Relaxed structures: V2CuAl

In V2CuAl, one Cu atom in 8 was replaced by Ni or Ag. All runs used one cell of 32 atoms, in which the atoms and the lattice relaxed.

V2CuAl (P4/mmm), relaxed in PBEsol (our DFT code):
{"group": "P4/mmm", "cell": {"a": 3.522, "c": 4.149}, "sites": [["Al", "1c", 0.5, 0.5, 0], ["Cu", "1a", 0, 0, 0], ["V", "2e", 0, 0.5, 0.5]]}

V2CuAl (P4/mmm), relaxed in BEEF-vdW (VASP):
{"group": "P4/mmm", "cell": {"a": 3.575, "c": 4.198}, "sites": [["Al", "1c", 0.5, 0.5, 0], ["Cu", "1a", 0, 0, 0], ["V", "2e", 0, 0.5, 0.5]]}

V2CuAl (P4/mmm), relaxed in HSE06 (our DFT code):
{"group": "P4/mmm", "cell": {"a": 3.537, "c": 4.171}, "sites": [["Al", "1c", 0.5, 0.5, 0], ["Cu", "1a", 0, 0, 0], ["V", "2e", 0, 0.5, 0.5]]}

V2CuAl (P4/mmm), relaxed in HISS (our DFT code):
{"group": "P4/mmm", "cell": {"a": 3.54, "c": 4.145}, "sites": [["Al", "1c", 0.5, 0.5, 0], ["Cu", "1a", 0, 0, 0], ["V", "2e", 0, 0.5, 0.5]]}

Ni substituting for Cu in V2CuAl (P4/mmm), 1 in 8, relaxed in r2SCAN (our DFT code):
{"group": "I4/mmm", "cell": {"a": 10.01, "c": 8.317}, "sites": [["Al", "8i", 0, 0.2471, 0], ["Al", "8j", 0, 0.2501, 0.5], ["Cu", "2b", 0, 0, 0.5], ["Cu", "4c", 0, 0.5, 0], ["Cu", "8h", 0.2496, 0.2496, 0.5], ["Ni", "2a", 0, 0, 0], ["V", "16k", 0.1252, 0.3748, 0.25], ["V", "16m", 0.1246, 0.1246, 0.2496]]}

Ni substituting for Cu in V2CuAl (P4/mmm), 1 in 8, relaxed in PBEsol (our DFT code):
{"group": "I4/mmm", "cell": {"a": 9.942, "c": 8.301}, "sites": [["Al", "8i", 0, 0.2472, 0], ["Al", "8j", 0, 0.2501, 0.5], ["Cu", "2b", 0, 0, 0.5], ["Cu", "4c", 0, 0.5, 0], ["Cu", "8h", 0.2497, 0.2497, 0.5], ["Ni", "2a", 0, 0, 0], ["V", "16k", 0.1252, 0.3748, 0.25], ["V", "16m", 0.1246, 0.1246, 0.2496]]}

Ni substituting for Cu in V2CuAl (P4/mmm), 1 in 8, relaxed in BEEF-vdW (VASP):
{"group": "I4/mmm", "cell": {"a": 10.097, "c": 8.391}, "sites": [["Al", "8i", 0, 0.2469, 0], ["Al", "8j", 0, 0.2501, 0.5], ["Cu", "2b", 0, 0, 0.5], ["Cu", "4c", 0, 0.5, 0], ["Cu", "8h", 0.2496, 0.2496, 0.5], ["Ni", "2a", 0, 0, 0], ["V", "16k", 0.1252, 0.3748, 0.25], ["V", "16m", 0.1246, 0.1246, 0.2496]]}

Ni substituting for Cu in V2CuAl (P4/mmm), 1 in 8, relaxed in HSE06 (our DFT code):
{"group": "I4/mmm", "cell": {"a": 9.993, "c": 8.328}, "sites": [["Al", "8i", 0, 0.246, 0], ["Al", "8j", 0, 0.2502, 0.5], ["Cu", "2b", 0, 0, 0.5], ["Cu", "4c", 0, 0.5, 0], ["Cu", "8h", 0.2493, 0.2493, 0.5], ["Ni", "2a", 0, 0, 0], ["V", "16k", 0.1252, 0.3748, 0.25], ["V", "16m", 0.1247, 0.1247, 0.2495]]}

Ag substituting for Cu in V2CuAl (P4/mmm), 1 in 8, relaxed in r2SCAN (our DFT code):
{"group": "I4/mmm", "cell": {"a": 10.066, "c": 8.367}, "sites": [["Ag", "2a", 0, 0, 0], ["Al", "8i", 0, 0.2555, 0], ["Al", "8j", 0, 0.2511, 0.5], ["Cu", "2b", 0, 0, 0.5], ["Cu", "4c", 0, 0.5, 0], ["Cu", "8h", 0.2492, 0.2492, 0], ["V", "16k", 0.1249, 0.3751, 0.25], ["V", "16m", 0.1268, 0.1268, 0.2536]]}

Ag substituting for Cu in V2CuAl (P4/mmm), 1 in 8, relaxed in PBEsol (our DFT code):
{"group": "I4/mmm", "cell": {"a": 10.001, "c": 8.344}, "sites": [["Ag", "2a", 0, 0, 0], ["Al", "8i", 0, 0.2555, 0], ["Al", "8j", 0, 0.2508, 0.5], ["Cu", "2b", 0, 0, 0.5], ["Cu", "4c", 0, 0.5, 0], ["Cu", "8h", 0.2493, 0.2493, 0], ["V", "16k", 0.125, 0.375, 0.25], ["V", "16m", 0.1269, 0.1269, 0.2534]]}

Ag substituting for Cu in V2CuAl (P4/mmm), 1 in 8, relaxed in BEEF-vdW (VASP):
{"group": "I4/mmm", "cell": {"a": 10.156, "c": 8.439}, "sites": [["Ag", "2a", 0, 0, 0], ["Al", "8i", 0, 0.2557, 0], ["Al", "8j", 0, 0.251, 0.5], ["Cu", "2b", 0, 0, 0.5], ["Cu", "4c", 0, 0.5, 0], ["Cu", "8h", 0.2491, 0.2491, 0], ["V", "16k", 0.125, 0.375, 0.25], ["V", "16m", 0.1268, 0.1268, 0.2536]]}

Ag substituting for Cu in V2CuAl (P4/mmm), 1 in 8, relaxed in HSE06 (our DFT code):
{"group": "I4/mmm", "cell": {"a": 10.046, "c": 8.382}, "sites": [["Ag", "2a", 0, 0, 0], ["Al", "8i", 0, 0.2555, 0], ["Al", "8j", 0, 0.2512, 0.5], ["Cu", "2b", 0, 0, 0.5], ["Cu", "4c", 0, 0.5, 0], ["Cu", "8h", 0.2494, 0.2494, 0], ["V", "16k", 0.1253, 0.3747, 0.25], ["V", "16m", 0.1271, 0.1271, 0.2534]]}

Ag substituting for Cu in V2CuAl (P4/mmm), 1 in 8, relaxed in HISS (our DFT code):
{"group": "I4/mmm", "cell": {"a": 10.059, "c": 8.322}, "sites": [["Ag", "2a", 0, 0, 0], ["Al", "8i", 0, 0.2557, 0], ["Al", "8j", 0, 0.2524, 0.5], ["Cu", "2b", 0, 0, 0.5], ["Cu", "4c", 0, 0.5, 0], ["Cu", "8h", 0.2491, 0.2491, 0], ["V", "16k", 0.1248, 0.3752, 0.25], ["V", "16m", 0.1271, 0.1271, 0.2549]]}
